Crystal record: RhPtNi2Ge2 (P4mm)

This crystal was modelled from PdPtNi2Ge2 (P4mm) by replacing Pd by Rh.

The geometry is from r2SCAN (our DFT code, 500 eV cutoff) under symmetry constraints. Values from PBEsol (our DFT code) follow a separate relaxation.

Computing times, on virtual CPUs of a shared AMD EPYC server
Method | k-points | One run
r2SCAN (our DFT code) | 10×10×6 | 84 s on 1 CPU
PBEsol (our DFT code) | 10×10×6 | 62 s on 1 CPU
rSCAN (VASP) | 10×10×6 | not given
HSE12s (our DFT code) | 8×8×5 | 94 s on 4 CPUs
HSE06 (our DFT code) | 8×8×5 | 91 s on 4 CPUs
One run is the wall time to compute the 6-atom cell from scratch, at fixed geometry with those k-points, plus any analysis of its bands, orbitals and charges, which differs between methods.

The properties listed below are for a state with no moment on Ni. The plasma energy is the unscreened one, from the bands' slopes on the Fermi surface, which was sampled on a fine grid of its own, and not on the k-mesh. It is not the plasmon's energy, which is shifted by transitions between bands. Among metals that have been measured, Drude fits to optical data mostly come within 10% of such values for simple and noble metals. They are up to about 40% lower for transition metals and their compounds, and lower still for strongly correlated ones. The mean over directions is a root mean square. Spin-orbit coupling can matter with Pt: in tests on metals with 5d elements, it lowered the plasma energy by 5% typically and 17% at most. The resistivity is only the part that phonons cause in a perfect, ordered crystal, by the Boltzmann equation with harmonic phonons and no thermal expansion. In tests, half of 74 compounds measured 1.1 to 2 times r2SCAN's value, or 1.2 to 2.1 times PBEsol's, in part from their defects. A quarter measured more, carbides often several times as much, and a few about a third less than was computed. Spin-orbit coupling is left out, and can matter with Pt: in tests with Ta, W, Re, Ir and Pt, leaving it out put the resistivity 4 to 36% low. The mean over directions is the inverse of the mean conductivity, and is near a polycrystal's value.

The crystal is tetragonal (P4mm). Its primitive cell in fractional coordinates:
a, b, c = 3.583, 3.583, 6.188 Å; α, β, γ = 90°, 90°, 90°
Ni 0.5 0 0.9999
Ni 0 0.5 0.9999
Ge 0 0 0.7479
Ge 0.5 0.5 0.2496
Rh 0 0 0.3575
Pt 0.5 0.5 0.6438

Property | Method and value
Formation energy (eV/atom) | r2SCAN gives −0.409, PBEsol gives −0.452
Volume per atom (Å³) | r2SCAN gives 13.24, PBEsol gives 13.08
Resistivity from phonons at 300 K (mean over directions), in μΩ cm | r2SCAN gives 23.5, PBEsol gives 23.5
Drude plasma energy (mean over directions), in eV | r2SCAN gives 3.67, PBEsol gives 3.62

It has no band gap in r2SCAN, and the states at the Fermi level are mainly Ni d and Rh d. It has none in HSE12s or HSE06 either.

At 0 K, r2SCAN finds no imaginary vibration in a supercell of 192 atoms.